Relaxed structures: Sr2HfTiO6

Films of Sr2HfTiO6 with (100) faces were cut to different thicknesses. Each has the bulk's composition, and bare surfaces. The in-plane lattice was held at the bulk's, and all atoms relaxed.

Sr2HfTiO6 (I4/m), relaxed in LDA (Quantum ESPRESSO):
{"group": "I4/m", "cell": {"a": 5.543, "c": 7.991}, "sites": [["Hf", "2a", 0, 0, 0], ["O", "4e", 0, 0, 0.2563], ["O", "8h", 0.196, 0.2902, 0.5], ["Sr", "4d", 0, 0.5, 0.25], ["Ti", "2b", 0, 0, 0.5]]}

The (100) surface of Sr2HfTiO6 (I4/m), 5.5 Å film, relaxed in LDA (Quantum ESPRESSO):
20
Lattice="5.5428 0 0 0 7.9908 0 0 0 18.1201" pbc="T T F"
O 1.225 3.995 6.71
O 4.141 0 6.801
Sr 5.487 1.998 7.342
Sr 5.487 5.993 7.342
Ti 2.944 0 8.081
Hf 2.556 3.995 8.086
O 1.013 0 8.222
O 2.78 1.954 8.157
O 2.78 6.036 8.157
O 4.58 3.995 8.355
O 3.734 0 9.765
O 1.758 3.995 9.898
Hf 0.215 0 10.034
O 5.534 2.041 9.963
Ti 5.37 3.995 10.039
O 5.534 5.95 9.963
Sr 2.827 1.997 10.778
Sr 2.827 5.994 10.778
O 4.173 3.995 11.32
O 1.546 0 11.41

The (100) surface of Sr2HfTiO6 (I4/m), 8.3 Å film, relaxed in LDA (Quantum ESPRESSO):
30
Lattice="5.5428 0 0 0 7.9908 0 0 0 20.8936" pbc="T T F"
O 0.935 3.995 6.687
O 4.331 0 6.754
Sr 5.493 1.987 7.644
Sr 5.493 6.003 7.644
O 2.744 1.952 7.736
Hf 2.558 3.995 7.706
O 2.744 6.038 7.736
Ti 2.936 0 7.814
O 1.054 0 8.666
O 4.438 3.995 8.819
O 3.784 0 9.423
O 1.631 3.995 9.408
Hf 0 0 10.447
O 0 2.048 10.447
Sr 2.771 2.051 10.447
Ti 0 3.995 10.447
O 0 5.942 10.447
Sr 2.771 5.94 10.447
O 1.758 0 11.47
O 3.912 3.995 11.485
O 1.105 3.995 12.074
O 4.488 0 12.228
Ti 2.607 0 13.079
O 2.799 1.952 13.158
Hf 2.985 3.995 13.188
O 2.799 6.038 13.158
Sr 0.05 1.987 13.25
Sr 0.05 6.003 13.25
O 1.212 0 14.139
O 4.608 3.995 14.206

The (100) surface of Sr2HfTiO6 (I4/m), 11.1 Å film, relaxed in LDA (Quantum ESPRESSO):
40
Lattice="5.5428 0 0 0 7.9908 0 0 0 23.6671" pbc="T T F"
O 4.332 0 6.735
O 0.914 3.995 6.703
Sr 5.476 1.984 7.627
Sr 5.476 6.007 7.627
O 2.751 1.955 7.749
Hf 2.524 3.995 7.743
O 2.751 6.035 7.749
Ti 2.952 0 7.817
O 1.068 0 8.641
O 4.429 3.995 8.811
O 3.807 0 9.414
O 1.62 3.995 9.447
Hf 0.078 0 10.414
O 5.525 2.047 10.435
Ti 5.439 3.995 10.417
O 5.525 5.944 10.435
Sr 2.768 2.019 10.492
Sr 2.768 5.972 10.492
O 3.913 3.995 11.546
O 1.702 0 11.598
O 4.402 0 12.121
O 1.069 3.995 12.069
O 2.79 1.948 13.232
Sr 0.004 1.976 13.175
Sr 0.004 6.014 13.175
O 2.79 6.042 13.232
Ti 2.875 0 13.25
Hf 2.693 3.995 13.254
O 1.152 0 14.22
O 4.507 3.995 14.253
O 3.885 0 14.856
O 1.703 3.995 15.026
Ti 5.362 3.995 15.85
Hf 0.247 0 15.924
O 0.02 2.04 15.918
O 0.02 5.951 15.918
Sr 2.839 2.012 16.04
Sr 2.839 5.979 16.04
O 3.982 3.995 16.932
O 1.857 0 16.964
